Computed properties of NbPt2SSe5 (Cm)

This crystal was built from HfPt2SSe5 (Cm; itself made from PtSe2 by substitution) by replacing Hf by Ti, then replacing Ti by Nb.

How was it computed?
Structure relaxed by r2SCAN+D3(BJ) in the program VASP. Also run on that structure: the hybrid HSE06+D3(BJ) (VASP). Relaxed separately: rev-vdW-DF2 (VASP).

Computing times, on virtual CPUs of a shared Intel Xeon server
Method | k-points | One run
r2SCAN+D3(BJ) (VASP) | 8×6×8 | not given
r2SCAN+D3(BJ) (GPAW) | 8×6×8 | 13 min on 8 CPUs
rev-vdW-DF2 (VASP) | 8×6×8 | not given
MGGAC (VASP) | 8×6×8 | not given
HSE06+D3(BJ) (VASP) | 8×6×8 | not given
PBEsol+DMFT (w2dynamics) | 10×6×10 | not given
One run is the wall time to compute the 9-atom cell from scratch, at fixed geometry with those k-points, plus any analysis of its bands, orbitals and charges, which differs between methods. HSE06+D3(BJ) (VASP) takes its exact exchange from every second k-point along each axis. DMFT's k-points and times are for primitive cells, which can have fewer atoms, and one run covers its bands and all the iterations of its loop.

The formation energy's elemental references include the S8 molecule. HSE06+D3(BJ) tends to make a metal's bands too wide and its moments too large, so a GGA is often nearer to measurement. The density of states is a broadened average over interpolated bands, and can be 20% or more from the value at the Fermi level itself.

Where are the atoms?
The crystal is monoclinic (Cm). Its primitive cell in POSCAR format:
NbPt2SSe5
1.0
0 3.6026 0
0.0337 0 5.8329
9.2235 -1.8013 0.058
S Se Nb Pt
1 5 1 2
Direct
0.8887 0.7256 0.7775
0.4463 0.2847 0.8927
0.2234 0.7663 0.4469
0.7785 0.2349 0.5571
0.5532 0.7677 0.1065
0.1038 0.2296 0.2075
0.3522 0.9915 0.7044
0.9885 0.9978 0.977
0.6653 0.0019 0.3306

What does the calculation predict?
Property | r2SCAN+D3(BJ) | HSE06+D3(BJ) | rev-vdW-DF2
Formation energy (eV/atom) | −0.578 | n/a | −0.508
Volume per atom (Å³) | 21.53 | n/a | 21.40
Density of states at E_F (states/eV per atom) | 0.42 | 0.21 | 0.48

It has no band gap in r2SCAN+D3(BJ), and the states at the Fermi level are mainly Pt d, Se p and Nb d. It has none in HSE06+D3(BJ) either. The tight-binding model GFN1-xTB has no result, as its relaxation didn't settle in 90 steps. Dynamical mean-field theory (PBEsol+DMFT in w2dynamics; U = 3 eV and J = 0.48 eV on Nb d; a static U of 3 eV on S p and 3 eV on Se p) describes the paramagnet at 600 K. Such results depend on U and J, and some true Mott insulators stay metals. The paramagnet is a Fermi liquid. It has a mass enhancement of 1.1 and no large unscreened d moment.